Relaxed structures: CaPtO3

In CaPtO3, a fraction x of the Ca atoms was replaced by Ba. Every composition used one cell of 10 atoms with 2 of these sites, and the atoms and the lattice relaxed.

CaPtO3 (Cmcm), relaxed in HSE06:
{"group": "Cmcm", "cell": {"a": 3.12, "b": 9.941, "c": 7.316}, "sites": [["Ca", "4c", 0, 0.2512, 0.75], ["O", "4c", 0, 0.0817, 0.25], ["O", "8f", 0, 0.3739, 0.0476], ["Pt", "4a", 0, 0, 0]]}

CaPtO3 (Cmcm), relaxed in r2SCAN+D3(BJ)-ATM:
{"group": "Cmcm", "cell": {"a": 3.135, "b": 9.86, "c": 7.335}, "sites": [["Ca", "4c", 0, 0.2493, 0.75], ["O", "4c", 0, 0.0833, 0.25], ["O", "8f", 0, 0.3717, 0.0474], ["Pt", "4a", 0, 0, 0]]}

BaCaPt2O6 (Amm2), relaxed in PBEsol:
{"group": "Amm2", "cell": {"a": 7.593, "b": 3.207, "c": 10.187}, "sites": [["Ba", "2b", 0.5, 0, 0.2457], ["Ca", "2a", 0, 0, 0.7461], ["O", "2a", 0, 0, 0.0789], ["O", "2b", 0.5, 0, 0.9369], ["O", "4c", 0.194, 0, 0.3766], ["O", "4c", 0.2765, 0, 0.6199], ["Pt", "4c", 0.2407, 0, 0.9997]]}

BaCaPt2O6 (Amm2), relaxed in r2SCAN+D3(BJ)-ATM:
{"group": "Amm2", "cell": {"a": 7.637, "b": 3.205, "c": 10.226}, "sites": [["Ba", "2b", 0.5, 0, 0.2463], ["Ca", "2a", 0, 0, 0.7461], ["O", "2a", 0, 0, 0.0776], ["O", "2b", 0.5, 0, 0.9394], ["O", "4c", 0.1927, 0, 0.376], ["O", "4c", 0.2752, 0, 0.6199], ["Pt", "4c", 0.2397, 0, 0.9995]]}

BaPtO3 (Cmcm), relaxed in r2SCAN+D3(BJ)-ATM:
{"group": "Cmcm", "cell": {"a": 3.263, "b": 10.798, "c": 7.742}, "sites": [["Ba", "4c", 0, 0.248, 0.75], ["O", "4c", 0, 0.0628, 0.25], ["O", "8f", 0, 0.3864, 0.0405], ["Pt", "4a", 0, 0, 0]]}
